Relaxed structures: RuCo5

The amount of Ir in RuCo5 was varied, by putting it in place of one Co atom (site 4 of 5) in cells of 36 and 12 atoms. In each cell the atoms and the lattice relaxed.

RuCo5 (P-3m1), spin-polarized, relaxed in r2SCAN:
{"group": "P-3m1", "cell": {"a": 2.547, "c": 24.225}, "sites": [["Co", "2d", "1/3", "2/3", 0.2131], ["Co", "2d", "1/3", "2/3", 0.3763], ["Co", "2d", "1/3", "2/3", 0.5398], ["Co", "2d", "1/3", "2/3", 0.7034], ["Co", "2d", "1/3", "2/3", 0.8668], ["Ru", "2d", "1/3", "2/3", 0.0447]]}

RuCo5 (P-3m1), spin-polarized, relaxed in PBEsol:
{"group": "P-3m1", "cell": {"a": 2.53, "c": 23.858}, "sites": [["Co", "2d", "1/3", "2/3", 0.2137], ["Co", "2d", "1/3", "2/3", 0.3773], ["Co", "2d", "1/3", "2/3", 0.5409], ["Co", "2d", "1/3", "2/3", 0.7045], ["Co", "2d", "1/3", "2/3", 0.8675], ["Ru", "2d", "1/3", "2/3", 0.0456]]}

RuCo5 (P-3m1), spin-polarized, relaxed in r2SCAN+rVV10:
{"group": "P-3m1", "cell": {"a": 2.539, "c": 24.123}, "sites": [["Co", "2d", "1/3", "2/3", 0.2134], ["Co", "2d", "1/3", "2/3", 0.3766], ["Co", "2d", "1/3", "2/3", 0.5399], ["Co", "2d", "1/3", "2/3", 0.7035], ["Co", "2d", "1/3", "2/3", 0.8668], ["Ru", "2d", "1/3", "2/3", 0.0449]]}

RuCo5 (P-3m1), spin-polarized, relaxed in HSE06:
{"group": "P-3m1", "cell": {"a": 2.662, "c": 24.469}, "sites": [["Co", "2d", "1/3", "2/3", 0.2104], ["Co", "2d", "1/3", "2/3", 0.375], ["Co", "2d", "1/3", "2/3", 0.5393], ["Co", "2d", "1/3", "2/3", 0.7037], ["Co", "2d", "1/3", "2/3", 0.8684], ["Ru", "2d", "1/3", "2/3", 0.0412]]}

Ir substituting for Co (site 4 of 5) in RuCo5 (P-3m1), 3.33% Ir, spin-polarized, relaxed in r2SCAN:
{"group": "P31m", "cell": {"a": 4.425, "c": 24.284}, "sites": [["Co", "1a", 0, 0, 0.212], ["Co", "1a", 0, 0, 0.5409], ["Co", "1a", 0, 0, 0.7046], ["Co", "1a", 0, 0, 0.8669], ["Co", "2b", "1/3", "2/3", 0.2115], ["Co", "2b", "1/3", "2/3", 0.3762], ["Co", "2b", "1/3", "2/3", 0.5421], ["Co", "2b", "1/3", "2/3", 0.7044], ["Co", "2b", "1/3", "2/3", 0.867], ["Co", "3c", 0, 0.3326, 0.6248], ["Co", "3c", 0, 0.3329, 0.1316], ["Co", "3c", 0, 0.3335, 0.7873], ["Co", "3c", 0, 0.3379, 0.2938], ["Co", "3c", 0, 0.339, 0.4622], ["Ir", "1a", 0, 0, 0.3775], ["Ru", "1a", 0, 0, 0.0439], ["Ru", "2b", "1/3", "2/3", 0.0438], ["Ru", "3c", 0, 0.3333, 0.955]]}

Ir substituting for Co (site 4 of 5) in RuCo5 (P-3m1), 3.33% Ir, spin-polarized, relaxed in PBEsol:
{"group": "P31m", "cell": {"a": 4.395, "c": 23.942}, "sites": [["Co", "1a", 0, 0, 0.2123], ["Co", "1a", 0, 0, 0.5423], ["Co", "1a", 0, 0, 0.7055], ["Co", "1a", 0, 0, 0.8676], ["Co", "2b", "1/3", "2/3", 0.2117], ["Co", "2b", "1/3", "2/3", 0.3773], ["Co", "2b", "1/3", "2/3", 0.5429], ["Co", "2b", "1/3", "2/3", 0.7054], ["Co", "2b", "1/3", "2/3", 0.8676], ["Co", "3c", 0, 0.333, 0.6241], ["Co", "3c", 0, 0.333, 0.131], ["Co", "3c", 0, 0.3334, 0.7868], ["Co", "3c", 0, 0.3385, 0.4615], ["Co", "3c", 0, 0.3386, 0.293], ["Ir", "1a", 0, 0, 0.3773], ["Ru", "1a", 0, 0, 0.0447], ["Ru", "2b", "1/3", "2/3", 0.0447], ["Ru", "3c", 0, 0.3334, 0.954]]}

Ir substituting for Co (site 4 of 5) in RuCo5 (P-3m1), 10% Ir, spin-polarized, relaxed in r2SCAN:
12
Lattice="2.5849 0 0 -1.2925 2.2386 0 0 0 24.3128" pbc="T T T"
Ru 0 1.492 1.035
Co 1.292 0.746 3.13
Co 0 1.492 5.097
Co 1.292 0.746 7.028
Ir 0 1.492 9.171
Co 1.292 0.746 11.324
Co 0 1.492 13.237
Co 1.292 0.746 15.247
Co 0 1.492 17.158
Co 1.292 0.746 19.167
Co 0 1.492 21.077
Ru 1.292 0.746 23.206

Ir substituting for Co (site 4 of 5) in RuCo5 (P-3m1), 10% Ir, spin-polarized, relaxed in PBEsol:
12
Lattice="2.5671 0 0 -1.2836 2.2232 0 0 0 23.9866" pbc="T T T"
Ru 0 1.482 1.03
Co 1.284 0.741 3.084
Co 0 1.482 5.012
Co 1.284 0.741 6.929
Ir 0 1.482 9.049
Co 1.284 0.741 11.165
Co 0 1.482 13.085
Co 1.284 0.741 15.028
Co 0 1.482 16.959
Co 1.284 0.741 18.893
Co 0 1.482 20.815
Ru 1.284 0.741 22.87

Ir substituting for Co (site 4 of 5) in RuCo5 (P-3m1), 10% Ir, spin-polarized, relaxed in r2SCAN+rVV10:
12
Lattice="2.5772 0 0 -1.2886 2.2319 0 0 0 24.2251" pbc="T T T"
Ru 0 1.488 1.032
Co 1.289 0.744 3.12
Co 0 1.488 5.078
Co 1.289 0.744 7.003
Ir 0 1.488 9.14
Co 1.289 0.744 11.285
Co 0 1.488 13.196
Co 1.289 0.744 15.19
Co 0 1.488 17.099
Co 1.289 0.744 19.091
Co 0 1.488 20.999
Ru 1.289 0.744 23.117

Ir substituting for Co (site 4 of 5) in RuCo5 (P-3m1), 10% Ir, spin-polarized, relaxed in HSE06:
12
Lattice="2.6711 0 0 -1.3355 2.3132 0 0 0 24.638" pbc="T T T"
Ru 0 1.542 0.972
Co 1.336 0.771 3.206
Co 0 1.542 5.202
Co 1.336 0.771 7.138
Ir 0 1.542 9.277
Co 1.336 0.771 11.418
Co 0 1.542 13.347
Co 1.336 0.771 15.445
Co 0 1.542 17.369
Co 1.336 0.771 19.468
Co 0 1.542 21.393
Ru 1.336 0.771 23.592
